Relaxed structures: RbYS2

In RbYS2, every Y atom was replaced by Sc or La. Each began in the structure of RbYS2, and the atoms and the lattice relaxed within its symmetry.

RbYS2 (R-3m), relaxed in PBEsol (GPAW):
{"group": "R-3m", "cell": {"a": 4.015, "c": 22.668}, "sites": [["Rb", "3a", 0, 0, 0], ["S", "6c", 0, 0, 0.2312], ["Y", "3b", 0, 0, 0.5]]}

RbScS2 (R-3m), relaxed in PBEsol (GPAW):
{"group": "R-3m", "cell": {"a": 3.807, "c": 22.475}, "sites": [["Rb", "3a", 0, 0, 0], ["S", "6c", 0, 0, 0.2282], ["Sc", "3b", 0, 0, 0.5]]}

RbLaS2 (R-3m), relaxed in LDA (CP2K):
{"group": "R-3m", "cell": {"a": 4.237, "c": 22.347}, "sites": [["La", "3b", 0, 0, 0.5], ["Rb", "3a", 0, 0, 0], ["S", "6c", 0, 0, 0.2342]]}

RbScS2 (R-3m), held on the lattice of RbYS2, relaxed in PBEsol (GPAW):
{"group": "R-3m", "cell": {"a": 4.015, "c": 22.669}, "sites": [["Rb", "3a", 0, 0, 0], ["S", "6c", 0, 0, 0.2255], ["Sc", "3b", 0, 0, 0.5]]}

RbScS2 (R-3m), held on the lattice of RbYS2, relaxed in LDA (CP2K):
{"group": "R-3m", "cell": {"a": 3.971, "c": 22.339}, "sites": [["Rb", "3a", 0, 0, 0], ["S", "6c", 0, 0, 0.2258], ["Sc", "3b", 0, 0, 0.5]]}
